Relaxed structures: CuTiGe

Films of CuTiGe with (010) faces were cut to different thicknesses. Each has the bulk's composition, and bare surfaces. The in-plane lattice was held at the bulk's, and all atoms relaxed.

CuTiGe (Pnma), relaxed in r2SCAN:
{"group": "Pnma", "cell": {"a": 6.265, "b": 3.798, "c": 7.247}, "sites": [["Cu", "4c", 0.1527, 0.25, 0.4327], ["Ge", "4c", 0.2366, 0.75, 0.6168], ["Ti", "4c", 0.0211, 0.25, 0.8153]]}

CuTiGe (Pnma), relaxed in PBEsol:
{"group": "Pnma", "cell": {"a": 6.207, "b": 3.784, "c": 7.209}, "sites": [["Cu", "4c", 0.1541, 0.25, 0.4331], ["Ge", "4c", 0.2371, 0.75, 0.6169], ["Ti", "4c", 0.0209, 0.25, 0.8148]]}

The (010) surface of CuTiGe (Pnma), 3.8 Å film, relaxed in r2SCAN:
12
Lattice="7.2475 0 0 0 6.264 0 0 0 14.8918" pbc="T T F"
Cu 3.187 1.128 6.254
Ge 0.285 1.694 6.303
Cu 0.437 4.26 6.254
Ge 3.339 4.826 6.303
Ti 5.635 0.042 7.06
Ti 5.236 3.174 7.06
Ti 2.012 3.09 7.832
Ti 1.612 6.222 7.832
Ge 3.909 1.438 8.588
Cu 6.81 2.004 8.638
Ge 6.962 4.57 8.588
Cu 4.061 5.136 8.638

The (010) surface of CuTiGe (Pnma), 3.8 Å film, relaxed in PBEsol:
12
Lattice="7.2089 0 0 0 6.2077 0 0 0 14.8918" pbc="T T F"
Cu 3.136 1.155 6.268
Ge 0.31 1.681 6.313
Cu 0.469 4.259 6.268
Ge 3.295 4.785 6.313
Ti 5.594 0.039 7.021
Ti 5.219 3.143 7.021
Ti 1.989 3.065 7.871
Ti 1.615 6.169 7.871
Ge 3.914 1.423 8.579
Cu 6.74 1.949 8.623
Ge 6.899 4.527 8.579
Cu 4.073 5.053 8.623

The (010) surface of CuTiGe (Pnma), 5.7 Å film, relaxed in r2SCAN:
18
Lattice="7.2475 0 0 0 6.264 0 0 0 16.7836" pbc="T T F"
Ge 0.454 1.661 6.23
Ge 3.169 4.793 6.23
Cu 2.858 0.985 6.461
Cu 0.765 4.117 6.461
Ti 5.605 0.065 6.661
Ti 5.266 3.197 6.661
Ti 1.377 0.038 8.392
Ge 4.261 1.492 8.392
Cu 6.797 2.054 8.392
Ti 2.247 3.17 8.392
Ge 6.611 4.624 8.392
Cu 4.074 5.186 8.392
Ti 5.605 0.065 10.123
Ti 5.266 3.197 10.123
Cu 2.858 0.985 10.322
Cu 0.765 4.117 10.322
Ge 0.454 1.661 10.553
Ge 3.169 4.793 10.553

The (010) surface of CuTiGe (Pnma), 5.7 Å film, relaxed in PBEsol:
18
Lattice="7.2089 0 0 0 6.2077 0 0 0 16.7836" pbc="T T F"
Ge 0.474 1.65 6.248
Ge 3.13 4.754 6.248
Cu 2.876 1.019 6.461
Cu 0.729 4.123 6.461
Ti 5.581 0.054 6.651
Ti 5.232 3.158 6.651
Ti 1.4 0.01 8.392
Ge 4.256 1.465 8.392
Cu 6.747 2.004 8.392
Ti 2.205 3.114 8.392
Ge 6.558 4.569 8.392
Cu 4.067 5.108 8.392
Ti 5.581 0.054 10.132
Ti 5.232 3.158 10.132
Cu 2.876 1.019 10.322
Cu 0.729 4.123 10.322
Ge 0.474 1.65 10.535
Ge 3.13 4.754 10.535

The (010) surface of CuTiGe (Pnma), 7.6 Å film, relaxed in r2SCAN:
24
Lattice="7.2475 0 0 0 6.264 0 0 0 18.6754" pbc="T T F"
Ge 0.455 1.701 6.312
Ge 3.169 4.833 6.312
Cu 2.92 1.035 6.41
Cu 0.704 4.167 6.41
Ti 5.634 0.083 6.624
Ti 5.237 3.215 6.624
Ti 2.225 3.087 8.247
Ti 1.399 6.219 8.247
Ge 4.365 1.496 8.345
Ge 6.506 4.628 8.345
Cu 6.713 2.114 8.479
Cu 4.158 5.246 8.479
Cu 3.089 1.018 10.196
Cu 0.535 4.15 10.196
Ge 0.741 1.636 10.33
Ge 2.882 4.768 10.33
Ti 5.849 0.045 10.428
Ti 5.023 3.177 10.428
Ti 2.011 3.049 12.052
Ti 1.613 6.181 12.052
Cu 6.544 2.097 12.266
Cu 4.327 5.229 12.266
Ge 4.079 1.431 12.364
Ge 6.793 4.563 12.364

The (010) surface of CuTiGe (Pnma), 7.6 Å film, relaxed in PBEsol:
24
Lattice="7.2089 0 0 0 6.2077 0 0 0 18.6754" pbc="T T F"
Ge 0.465 1.693 6.32
Ge 3.139 4.797 6.32
Cu 2.921 1.059 6.425
Cu 0.683 4.163 6.425
Ti 5.606 0.08 6.625
Ti 5.207 3.184 6.625
Ti 2.209 3.057 8.255
Ti 1.396 6.161 8.255
Ge 4.348 1.479 8.355
Ge 6.465 4.583 8.355
Cu 6.679 2.077 8.474
Cu 4.134 5.181 8.474
Cu 3.075 1.027 10.202
Cu 0.53 4.13 10.202
Ge 0.744 1.624 10.321
Ge 2.861 4.728 10.321
Ti 5.813 0.046 10.42
Ti 5 3.15 10.42
Ti 2.001 3.024 12.05
Ti 1.603 6.128 12.05
Cu 6.526 2.045 12.25
Cu 4.288 5.149 12.25
Ge 4.07 1.411 12.355
Ge 6.744 4.515 12.355

The (010) surface of CuTiGe (Pnma), 9.5 Å film, relaxed in r2SCAN:
30
Lattice="7.2475 0 0 0 6.264 0 0 0 20.5673" pbc="T T F"
Ge 0.467 1.689 6.302
Ge 3.157 4.821 6.302
Cu 2.942 1.022 6.431
Cu 0.681 4.154 6.431
Ti 5.649 0.086 6.651
Ti 5.222 3.218 6.651
Ti 2.242 3.061 8.224
Ti 1.382 6.193 8.224
Ge 4.369 1.486 8.374
Ge 6.503 4.618 8.374
Cu 6.755 2.127 8.486
Cu 4.116 5.259 8.486
Ti 5.893 0.124 10.284
Cu 3.137 0.892 10.284
Ge 0.901 1.573 10.284
Ti 4.978 3.256 10.284
Cu 0.486 4.024 10.284
Ge 2.723 4.705 10.284
Cu 6.755 2.127 12.081
Cu 4.116 5.259 12.081
Ge 4.369 1.486 12.193
Ge 6.503 4.618 12.193
Ti 2.242 3.061 12.344
Ti 1.382 6.193 12.344
Ti 5.649 0.086 13.916
Ti 5.222 3.218 13.916
Cu 2.942 1.022 14.137
Cu 0.681 4.154 14.137
Ge 0.467 1.689 14.265
Ge 3.157 4.821 14.265

The (010) surface of CuTiGe (Pnma), 9.5 Å film, relaxed in PBEsol:
30
Lattice="7.2089 0 0 0 6.2077 0 0 0 20.5673" pbc="T T F"
Ge 0.478 1.678 6.317
Ge 3.127 4.782 6.317
Cu 2.94 1.038 6.448
Cu 0.664 4.142 6.448
Ti 5.624 0.08 6.657
Ti 5.19 3.184 6.657
Ti 2.23 3.029 8.239
Ti 1.374 6.133 8.239
Ge 4.356 1.465 8.383
Ge 6.458 4.569 8.383
Cu 6.721 2.092 8.487
Cu 4.092 5.196 8.487
Ti 5.866 0.116 10.284
Cu 3.124 0.898 10.284
Ge 0.898 1.562 10.284
Ti 4.948 3.22 10.284
Cu 0.48 4.002 10.284
Ge 2.707 4.666 10.284
Cu 6.721 2.092 12.081
Cu 4.092 5.196 12.081
Ge 4.356 1.465 12.184
Ge 6.458 4.569 12.184
Ti 2.23 3.029 12.328
Ti 1.374 6.133 12.328
Ti 5.624 0.08 13.911
Ti 5.19 3.184 13.911
Cu 2.94 1.038 14.119
Cu 0.664 4.142 14.119
Ge 0.478 1.678 14.25
Ge 3.127 4.782 14.25
